Relaxed structures: TiCu

The crystal structure of TiCu was changed from P3m1 to CsCl type or P4/mmm. The composition was held, and the atoms and the lattice relaxed within each structure's symmetry.

TiCu (Pm-3m), started as CsCl type, unstable to distortion according to a learned potential, relaxed in PBEsol (Quantum ESPRESSO):
{"group": "Pm-3m", "cell": {"a": 3.033}, "sites": [["Cu", "1b", 0.5, 0.5, 0.5], ["Ti", "1a", 0, 0, 0]]}
